Relaxed structures: V2Co3Ni

In V2Co3Ni, every Ni atom was replaced by Fe, Cu, Pd or Pt. Each began in the structure of V2Co3Ni, and the atoms and the lattice relaxed within its symmetry.

V2Co3Ni (C2), spin-polarized, relaxed in PBEsol (VASP):
{"group": "C2", "cell": {"a": 4.26, "b": 7.557, "c": 4.268, "beta": 108.23}, "sites": [["Co", "2a", 0, 0.3319, 0], ["Co", "2b", 0, 0.1698, 0.5], ["Co", "2b", 0, 0.831, 0.5], ["Ni", "2a", 0, 0.6698, 0], ["V", "2a", 0, 0.9988, 0], ["V", "2b", 0, 0.4988, 0.5]]}

V2Co3Ni (C2), spin-polarized, relaxed in SOGGA11 (VASP):
{"group": "C2", "cell": {"a": 4.383, "b": 7.835, "c": 4.39, "beta": 107.04}, "sites": [["Co", "2a", 0, 0.3336, 0], ["Co", "2b", 0, 0.1686, 0.5], ["Co", "2b", 0, 0.8321, 0.5], ["Ni", "2a", 0, 0.6691, 0], ["V", "2a", 0, 0.9982, 0], ["V", "2b", 0, 0.4983, 0.5]]}

V2Co3Ni (C2), spin-polarized, relaxed in TM (VASP) (doubtful):
{"group": "C2", "cell": {"a": 4.268, "b": 7.636, "c": 4.271, "beta": 106.6}, "sites": [["Co", "2a", 0, 0.3319, 0], ["Co", "2b", 0, 0.1714, 0.5], ["Co", "2b", 0, 0.8297, 0.5], ["Ni", "2a", 0, 0.6687, 0], ["V", "2a", 0, 0.9977, 0], ["V", "2b", 0, 0.5007, 0.5]]}

V2FeCo3 (C2), spin-polarized, relaxed in SOGGA11 (VASP):
{"group": "C2", "cell": {"a": 4.413, "b": 7.859, "c": 4.394, "beta": 107.71}, "sites": [["Co", "2a", 0, 0.3325, 0], ["Co", "2b", 0, 0.1659, 0.5], ["Co", "2b", 0, 0.8283, 0.5], ["Fe", "2a", 0, 0.6752, 0], ["V", "2a", 0, 0.0053, 0], ["V", "2b", 0, 0.4928, 0.5]]}

V2Co3Cu (started in Amm2), spin-polarized, relaxed in SOGGA11 (VASP):
{"group": "C2", "cell": {"a": 4.241, "b": 8.222, "c": 4.254, "beta": 90.02}, "sites": [["Co", "2a", 0, 0.6489, 0], ["Co", "2b", 0, 0.1673, 0.5], ["Co", "2b", 0, 0.8519, 0.5], ["Cu", "2a", 0, 0.3239, 0], ["V", "2a", 0, 0.9984, 0], ["V", "2b", 0, 0.5095, 0.5]]}

V2Co3Pd (C2), spin-polarized, relaxed in SOGGA11 (VASP):
{"group": "C2", "cell": {"a": 4.477, "b": 7.989, "c": 4.464, "beta": 107.69}, "sites": [["Co", "2a", 0, 0.3329, 0], ["Co", "2b", 0, 0.1692, 0.5], ["Co", "2b", 0, 0.8399, 0.5], ["Pd", "2a", 0, 0.6675, 0], ["V", "2a", 0, 0.9968, 0], ["V", "2b", 0, 0.4937, 0.5]]}

V2Co3Pt (C2), spin-polarized, relaxed in SOGGA11 (VASP):
{"group": "C2", "cell": {"a": 4.496, "b": 7.97, "c": 4.487, "beta": 108.61}, "sites": [["Co", "2a", 0, 0.3313, 0], ["Co", "2b", 0, 0.17, 0.5], ["Co", "2b", 0, 0.8378, 0.5], ["Pt", "2a", 0, 0.6671, 0], ["V", "2a", 0, 0.9972, 0], ["V", "2b", 0, 0.4965, 0.5]]}

V2Co3Pt (C2), spin-polarized, relaxed in r2SCAN (VASP) (doubtful):
{"group": "C2", "cell": {"a": 4.464, "b": 7.844, "c": 4.458, "beta": 108.05}, "sites": [["Co", "2a", 0, 0.3286, 0], ["Co", "2b", 0, 0.1725, 0.5], ["Co", "2b", 0, 0.8369, 0.5], ["Pt", "2a", 0, 0.6655, 0], ["V", "2a", 0, 0.9979, 0], ["V", "2b", 0, 0.4986, 0.5]]}

V2Co3Pd (C2), held on the lattice of V2Co3Ni, spin-polarized, relaxed in PBEsol (VASP):
{"group": "C2", "cell": {"a": 4.26, "b": 7.557, "c": 4.268, "beta": 108.23}, "sites": [["Co", "2a", 0, 0.3328, 0], ["Co", "2b", 0, 0.1692, 0.5], ["Co", "2b", 0, 0.839, 0.5], ["Pd", "2a", 0, 0.6691, 0], ["V", "2a", 0, 0.9993, 0], ["V", "2b", 0, 0.4908, 0.5]]}

V2Co3Pd (C2), held on the lattice of V2Co3Ni, spin-polarized, relaxed in SOGGA11 (VASP):
{"group": "C2", "cell": {"a": 4.381, "b": 7.839, "c": 4.389, "beta": 106.98}, "sites": [["Co", "2a", 0, 0.3338, 0], ["Co", "2b", 0, 0.1684, 0.5], ["Co", "2b", 0, 0.839, 0.5], ["Pd", "2a", 0, 0.6683, 0], ["V", "2a", 0, 0.9977, 0], ["V", "2b", 0, 0.4928, 0.5]]}
